Relaxed structures: Au

In pure Au, every Au atom was replaced by Co, Ni or Sn. Each began in the structure of Au, and the atoms and the lattice relaxed within its symmetry.

Au (I4/mmm), relaxed in LDA (VASP):
{"group": "I4/mmm", "cell": {"a": 3.434, "c": 2.852}, "sites": [["Au", "2a", 0, 0, 0]]}

Au (I4/mmm), relaxed in revPBE (SIESTA) (doubtful: it relaxed to a cell whose proportions differ from the given one's by over 8%):
{"group": "I4/mmm", "cell": {"a": 3.432, "c": 3.155}, "sites": [["Au", "2a", 0, 0, 0]]}

Co (I4/mmm), spin-polarized, unstable to distortion according to a learned potential, relaxed in LDA (VASP):
{"group": "I4/mmm", "cell": {"a": 2.821, "c": 2.564}, "sites": [["Co", "2a", 0, 0, 0]]}

Ni (I4/mmm), spin-polarized, unstable to distortion according to a learned potential, relaxed in LDA (VASP):
{"group": "I4/mmm", "cell": {"a": 2.855, "c": 2.485}, "sites": [["Ni", "2a", 0, 0, 0]]}

Sn (I4/mmm), relaxed in PBE (CP2K):
{"group": "I4/mmm", "cell": {"a": 4.039, "c": 3.476}, "sites": [["Sn", "2a", 0, 0, 0]]}
